Relaxed structures: PtSi

The outermost plane of Pt on both faces of a (010) film of PtSi was replaced by Ti, Co or Pd. The film has 16 atoms in its cell. They relaxed, at the in-plane lattice that an earlier step gave it.

A (010) film of PtSi, about 7 Å thick, relaxed in PBE (GPAW):
16
Lattice="5.9926 0 0 0 5.6556 0 0 0 18.4484" pbc="T T F"
Si 5.608 1.809 6.513
Si 3.381 4.637 6.513
Pt 1.81 2.768 6.702
Pt 1.187 5.596 6.702
Si 2.507 1.048 8.326
Pt 4.203 2.811 8.287
Si 0.489 3.876 8.326
Pt 4.786 5.639 8.287
Si 5.503 1.78 10.122
Si 3.486 4.608 10.122
Pt 1.206 0.017 10.162
Pt 1.79 2.844 10.162
Pt 4.806 0.06 11.747
Pt 4.183 2.888 11.747
Si 2.612 1.019 11.936
Si 0.385 3.847 11.936

A (010) film of PtSi, about 7 Å thick, with Ti for the outermost Pt, spin-polarized, relaxed in PBE (GPAW):
16
Lattice="5.9926 0 0 0 5.6556 0 0 0 18.4005" pbc="T T F"
Ti 1.983 2.705 6.529
Ti 1.013 5.533 6.529
Si 5.561 1.967 6.636
Si 3.428 4.795 6.636
Pt 4.888 0.036 8.333
Si 2.548 0.916 8.274
Pt 4.101 2.863 8.333
Si 0.448 3.744 8.274
Si 5.545 1.912 10.126
Pt 1.891 2.792 10.067
Si 3.444 4.739 10.126
Pt 1.105 5.62 10.067
Si 2.564 0.861 11.764
Si 0.432 3.689 11.764
Ti 4.979 0.123 11.871
Ti 4.01 2.951 11.871

A (010) film of PtSi, about 7 Å thick, with Co for the outermost Pt, spin-polarized, relaxed in PBE (GPAW):
16
Lattice="5.9926 0 0 0 5.6556 0 0 0 18.4005" pbc="T T F"
Si 5.856 1.713 6.829
Si 3.133 4.54 6.829
Co 1.824 2.711 6.942
Co 1.173 5.539 6.942
Si 2.512 0.99 8.259
Pt 4.173 2.769 8.262
Si 0.485 3.818 8.259
Pt 4.816 5.597 8.262
Pt 1.177 0.059 10.138
Si 5.508 1.838 10.142
Pt 1.819 2.887 10.138
Si 3.481 4.666 10.142
Co 4.82 0.117 11.459
Co 4.169 2.945 11.459
Si 2.86 1.115 11.572
Si 0.136 3.943 11.572

A (010) film of PtSi, about 7 Å thick, with Pd for the outermost Pt, relaxed in PBE (GPAW):
16
Lattice="5.9926 0 0 0 5.6556 0 0 0 18.4005" pbc="T T F"
Si 5.606 1.836 6.587
Pd 1.846 2.776 6.633
Si 3.383 4.664 6.587
Pd 1.15 5.604 6.633
Si 2.505 1.043 8.262
Pt 4.172 2.817 8.309
Si 0.492 3.871 8.262
Pt 4.817 5.645 8.309
Pt 1.176 0.011 10.092
Si 5.501 1.785 10.138
Pt 1.82 2.838 10.092
Si 3.488 4.613 10.138
Pd 4.843 0.052 11.767
Si 2.61 0.991 11.813
Pd 4.146 2.88 11.767
Si 0.387 3.819 11.813
